Trigonal Sn7Ge2Si7 from first principles

The starting structure is that of Si (P6_3/mmc), with 7/16 of the Si replaced by Sn and 1/8 of the Si replaced by Ge in one ordered arrangement.

How was it computed?
The geometry is from r2SCAN (VASP, 500 eV cutoff) under symmetry constraints. Values from the machine-learned potential PET-MAD-S 1.6 follow a separate relaxation.

Computing times, on virtual CPUs of a shared AMD EPYC server
Method | k-points | One run
r2SCAN (VASP) | 9×9×1 | not given
r2SCAN (GPAW) | 9×9×1 | 16 min on 8 CPUs
TPSS (VASP) | 9×9×1 | not given
PET-MAD-S 1.6 | n/a | under 1 s on 1 CPU
One run is the wall time to compute the 16-atom cell from scratch, at fixed geometry with those k-points, plus any analysis of its bands, orbitals and charges, which differs between methods.

A machine-learned potential finds that this structure, once disturbed, distorts and gains at least 22 meV per atom. The density of states is a broadened average over interpolated bands, and can be 20% or more from the value at the Fermi level itself. The k-mesh alone can make changes of about 3% in the density of states, so its trend here is hardly resolved.

Where are the atoms?
The crystal is trigonal (P3m1). Its primitive cell in POSCAR format:
Sn7Ge2Si7
1.0
4.1919 0 0
-2.0959 3.6303 0
0 0 27.8445
Si Ge Sn
7 2 7
Direct
0 0 0.4725
0 0 0.0332
0.3333 0.6667 0.0562
0 0 0.9486
0 0 0.5567
0 0 0.7986
0.6667 0.3333 0.9252
0.3333 0.6667 0.6715
0.3333 0.6667 0.5825
0 0 0.1947
0 0 0.2944
0.3333 0.6667 0.1498
0.6667 0.3333 0.4406
0.6667 0.3333 0.3391
0 0 0.7057
0.6667 0.3333 0.8309

What does the calculation predict?
Method | Formation energy (eV/atom) | Volume per atom (Å³) | Bulk modulus (GPa) | Density of states within 0.4 eV of E_F (states/eV per atom)
r2SCAN | 0.176 | 26.48 | n/a | 0.14
PET-MAD-S 1.6 | 0.167 | 26.62 | 58 | n/a

It has no band gap in r2SCAN.

What is known of its stability?
At 0 K, PET-MAD-S 1.6 finds no imaginary vibration in a supercell of 64 atoms. In r2SCAN it is unstable against its elements.